Relaxed structures: In4GaP5

The amount of Al in In4GaP5 was varied, by putting it in place of one In atom in cells of 40 and 10 atoms. In each cell the atoms and the lattice relaxed.

Al substituting for In in In4GaP5 (I-4), 6.25% Al, relaxed in HSE06:
40
Lattice="0.0046 9.1459 5.7925 9.1537 0.0047 5.7924 9.1539 0.0048 -5.7928" pbc="T T T"
Ga 13.718 0.025 -1.482
In 10.103 1.873 -1.487
Ga 4.574 0.03 -1.411
In 6.423 3.647 -1.413
P 11.98 0.864 -0.093
P 2.879 0.961 0.001
P 8.323 2.839 0.073
P 4.533 4.476 0.094
P 10.042 6.334 0.071
In 16.434 0.916 1.445
Al 3.652 2.715 1.441
In 12.808 2.716 1.444
Ga 9.168 4.592 1.442
In 5.471 6.432 1.447
In 7.275 0.961 1.451
In 11.053 8.238 1.451
P 1.847 3.659 2.717
P 10.907 3.721 2.813
P 7.404 5.445 2.792
P 16.574 5.417 2.823
P 9.141 0.03 2.914
P 5.333 1.801 2.897
P 9.162 9.141 2.884
P 14.592 1.755 2.99
P 3.707 7.427 3.007
P 12.884 7.375 3.001
In 6.418 3.646 4.308
In 2.723 5.471 4.313
In 8.234 7.285 4.34
In 17.387 7.292 4.342
In 10.102 1.877 4.374
In 11.877 5.475 4.385
P 6.339 8.294 5.714
P 15.46 8.287 5.684
P 4.582 4.575 5.788
P 8.268 2.821 5.864
P 10.01 6.323 5.894
Ga 9.17 4.547 7.236
In 5.523 6.429 7.242
In 11.005 8.24 7.251

Al substituting for In in In4GaP5 (I-4), 6.25% Al, relaxed in PBEsol:
40
Lattice="0.0042 9.1093 5.7697 9.1167 0.0043 5.7696 9.1169 0.0044 -5.77" pbc="T T T"
Ga 13.664 0.025 -1.476
In 10.062 1.867 -1.481
Ga 4.555 0.029 -1.406
In 6.398 3.634 -1.407
P 11.934 0.858 -0.097
P 2.87 0.954 -0.003
P 8.292 2.83 0.076
P 4.515 4.46 0.094
P 10 6.305 0.074
In 16.366 0.911 1.439
In 7.244 0.958 1.446
Al 3.637 2.702 1.436
In 12.757 2.703 1.439
Ga 9.131 4.574 1.436
In 5.447 6.41 1.441
In 11.012 8.203 1.444
P 1.835 3.647 2.702
P 10.861 3.707 2.798
P 7.375 5.422 2.776
P 16.509 5.393 2.808
P 9.104 0.03 2.903
P 5.31 1.791 2.891
P 9.126 9.104 2.872
P 14.532 1.745 2.983
P 12.834 7.346 2.994
P 3.693 7.4 3
In 6.394 3.631 4.29
In 2.709 5.448 4.295
In 8.201 7.254 4.324
In 17.317 7.26 4.325
In 10.062 1.87 4.358
In 11.827 5.452 4.369
P 6.312 8.264 5.688
P 15.395 8.255 5.657
P 8.235 2.812 5.845
P 4.563 4.557 5.765
P 9.967 6.295 5.875
Ga 9.131 4.528 7.208
In 5.5 6.405 7.214
In 10.962 8.207 7.223

Al substituting for In in In4GaP5 (I-4), 6.25% Al, relaxed in r2SCAN:
40
Lattice="0.0054 9.147 5.7945 9.156 0.0054 5.7944 9.1562 0.0056 -5.7949" pbc="T T T"
Ga 13.721 0.027 -1.483
In 10.106 1.876 -1.488
Ga 4.574 0.031 -1.411
In 6.426 3.649 -1.413
P 11.987 0.862 -0.099
P 2.885 0.961 -0.001
P 8.329 2.845 0.077
P 4.533 4.475 0.096
P 10.042 6.331 0.075
In 16.436 0.918 1.445
Al 3.653 2.715 1.441
In 12.811 2.716 1.445
Ga 9.171 4.594 1.442
In 5.472 6.436 1.447
In 7.275 0.963 1.452
In 11.059 8.239 1.45
P 1.846 3.661 2.712
P 10.906 3.725 2.809
P 7.41 5.444 2.787
P 16.584 5.415 2.82
P 9.143 0.032 2.916
P 5.329 1.799 2.901
P 9.166 9.143 2.885
P 14.593 1.753 2.997
P 3.711 7.434 3.014
P 12.891 7.38 3.007
In 6.422 3.646 4.309
In 2.722 5.471 4.313
In 8.236 7.285 4.342
In 17.391 7.292 4.343
In 10.106 1.879 4.376
In 11.88 5.477 4.387
P 6.338 8.299 5.712
P 15.46 8.293 5.68
P 4.584 4.576 5.79
P 8.272 2.826 5.871
P 10.01 6.32 5.901
Ga 9.173 4.548 7.239
In 5.526 6.431 7.244
In 11.01 8.242 7.254

Al substituting for In in In4GaP5 (I-4), 25% Al, relaxed in HSE06:
10
Lattice="0.0006 0.0007 -5.7271 4.5196 -4.5041 -2.8635 -4.5378 -4.523 -2.8625" pbc="T T T"
P 1.803 -5.413 -8.768
In 0.932 -7.191 -7.158
In -2.727 -5.421 -7.155
In 2.67 -3.632 -7.157
P 0.76 -2.732 -5.727
P -0.867 -6.242 -5.634
Ga 0 -4.483 -4.3
P -1.679 -3.585 -2.862
P -0.052 -0.082 -2.769
Al -0.919 -1.837 -1.438

Al substituting for In in In4GaP5 (I-4), 25% Al, relaxed in PBEsol:
10
Lattice="0.0007 0.0008 -5.7069 4.5038 -4.4892 -2.8534 -4.5204 -4.5065 -2.8522" pbc="T T T"
P 1.793 -5.391 -8.741
In 0.93 -7.163 -7.133
In -2.714 -5.402 -7.131
In 2.66 -3.62 -7.132
P 0.757 -2.726 -5.702
P -0.861 -6.218 -5.611
Ga 0 -4.468 -4.284
P -1.67 -3.576 -2.856
P -0.05 -0.08 -2.759
Al -0.915 -1.833 -1.433

Al substituting for In in In4GaP5 (I-4), 25% Al, relaxed in r2SCAN:
10
Lattice="0.0008 0.0009 -5.7289 4.5196 -4.5021 -2.8644 -4.5406 -4.5239 -2.8632" pbc="T T T"
P 1.8 -5.41 -8.778
In 0.931 -7.188 -7.161
In -2.728 -5.422 -7.159
In 2.668 -3.631 -7.159
P 0.754 -2.734 -5.727
P -0.866 -6.237 -5.631
Ga -0.001 -4.482 -4.301
P -1.675 -3.586 -2.865
P -0.052 -0.084 -2.767
Al -0.921 -1.839 -1.439
